Relaxed structures: Co5AgCu2

Biaxial strain was applied to Co5AgCu2 in the (100) plane. Positive strain is tensile. Indices refer to the conventional cell of the ordered crystal (Pm). On the hexagonal axes of the simpler crystal in which Co and Cu aren't told apart, (100) is of the type {10-10}. The atoms and the rest of the lattice relaxed, so that the only stress is the imposed one.

Co5AgCu2 (Pm), -0.8% biaxial strain in the (100) plane, spin-polarized, relaxed in PBE (VASP):
{"group": "Pm", "cell": {"a": 5.146, "b": 4.118, "c": 5.159, "beta": 118.85}, "sites": [["Ag", "1b", 0.6646, 0.5, 0.8372], ["Co", "1a", 0.3112, 0, 0.6415], ["Co", "1a", 0.3478, 0, 0.167], ["Co", "1a", 0.8489, 0, 0.1921], ["Co", "1b", 0.1682, 0.5, 0.335], ["Co", "1b", 0.6561, 0.5, 0.3284], ["Cu", "1a", 0.8394, 0, 0.6658], ["Cu", "1b", 0.1638, 0.5, 0.833]]}

Co5AgCu2 (Pm), +0.8% biaxial strain in the (100) plane, spin-polarized, relaxed in PBE (VASP):
{"group": "Pm", "cell": {"a": 5.115, "b": 4.184, "c": 5.197, "beta": 118.9}, "sites": [["Ag", "1b", 0.1676, 0.5, 0.8376], ["Co", "1a", 0.3302, 0, 0.6409], ["Co", "1a", 0.3487, 0, 0.1888], ["Co", "1a", 0.8275, 0, 0.1689], ["Co", "1b", 0.1663, 0.5, 0.3371], ["Co", "1b", 0.6676, 0.5, 0.3288], ["Cu", "1a", 0.8267, 0, 0.6632], ["Cu", "1b", 0.6655, 0.5, 0.8346]]}

Co5AgCu2 (Pm), +1.6% biaxial strain in the (100) plane, spin-polarized, relaxed in PBE (VASP):
{"group": "Pm", "cell": {"a": 5.1, "b": 4.217, "c": 5.178, "beta": 118.13}, "sites": [["Ag", "1b", 0.1653, 0.5, 0.8381], ["Co", "1a", 0.3298, 0, 0.6398], ["Co", "1a", 0.3518, 0, 0.187], ["Co", "1a", 0.8319, 0, 0.1699], ["Co", "1b", 0.1656, 0.5, 0.3382], ["Co", "1b", 0.6653, 0.5, 0.3294], ["Cu", "1a", 0.8269, 0, 0.6622], ["Cu", "1b", 0.6634, 0.5, 0.8354]]}

Co5AgCu2 (Pm), +1.6% biaxial strain in the (100) plane, other dimensions held, spin-polarized, relaxed in PBE (VASP):
{"group": "Pm", "cell": {"a": 5.15, "b": 4.217, "c": 5.24, "beta": 118.87}, "sites": [["Ag", "1b", 0.1679, 0.5, 0.8378], ["Co", "1a", 0.3286, 0, 0.6377], ["Co", "1a", 0.35, 0, 0.1901], ["Co", "1a", 0.8271, 0, 0.1699], ["Co", "1b", 0.1664, 0.5, 0.3372], ["Co", "1b", 0.6679, 0.5, 0.3285], ["Cu", "1a", 0.8267, 0, 0.6639], ["Cu", "1b", 0.6654, 0.5, 0.8348]]}
